Crystal record: ZrNiSi3 (Cmmm)

The starting structure is a calculated one from the Alexandria database (agm002186839).

Structure relaxed by r2SCAN in our DFT code. Relaxed separately: PBEsol (our DFT code) and the machine-learned potential PET-OMat-S.

Computing times, on virtual CPUs of a shared Intel Xeon server
Method | k-points | One run
r2SCAN (our DFT code) | 8×8×8 | 1.8 min on 2 CPUs
r2SCAN (VASP) | 8×8×8 | not given
PBEsol (our DFT code) | 8×8×8 | 2.3 min on 1 CPU
r2SCAN (our DFT code, second run) | 8×8×8 | 1.9 min on 1 CPU
HSE06 (our DFT code) | 8×8×8 | 3 min on 8 CPUs
HISS (our DFT code) | 8×8×8 | 2.8 min on 8 CPUs
PET-OMat-S | n/a | under 1 s on 1 CPU
PBEsol+DMFT (w2dynamics) | 10×10×10 | not given
One run is the wall time to compute the 10-atom cell from scratch, at fixed geometry with those k-points, plus any analysis of its bands, orbitals and charges, which differs between methods. DMFT's k-points and times are for primitive cells, which can have fewer atoms, and one run covers its bands and all the iterations of its loop.

The properties listed below are for a state with no moment on Ni. The density of states is a broadened average over interpolated bands, and can be 20% or more from the value at the Fermi level itself.

Formation energy (eV/atom): r2SCAN gives −0.630, PBEsol gives −0.709, PET-OMat-S gives −0.617
Volume per atom (Å³): r2SCAN gives 14.95, PBEsol gives 14.76, PET-OMat-S gives 15.10
Bulk modulus (GPa): PBEsol gives 159, PET-OMat-S gives 145
Density of states at E_F (states/eV per atom): r2SCAN gives 0.20, PBEsol gives 0.21
Shear modulus (GPa): PBEsol gives 98, PET-OMat-S gives 91
Debye temperature from elasticity (K): PBEsol gives 582, PET-OMat-S gives 563
Highest phonon at Γ (cm⁻¹): PBEsol gives 512, PET-OMat-S gives 503

It has no band gap in r2SCAN. It has none in HSE06 or HISS either. Dynamical mean-field theory (PBEsol+DMFT in w2dynamics; U = 8.5 eV and J = 0.93 eV on Ni d) describes the paramagnet at 600 K. Such results depend on U and J. The paramagnet is a Fermi liquid. It has a mass enhancement of 1.0 and no large unscreened d moment.

At 0 K, PBEsol finds no imaginary vibration at the zone centre.

The crystal is orthorhombic (Cmmm). Its primitive cell in extended XYZ format, in Å:
10
Lattice="0 0 -3.7997 -3.8905 0 0 -1.9453 10.1117 0" pbc="T T T"
Si -3.891 8.944 0
Si -1.945 1.168 0
Si -3.891 1.175 -1.9
Si -1.945 8.936 -1.9
Si -3.891 5.666 -1.9
Si -1.945 4.446 -1.9
Ni -3.891 7.832 -1.9
Ni -1.945 2.279 -1.9
Zr -3.891 3.499 0
Zr -1.945 6.613 0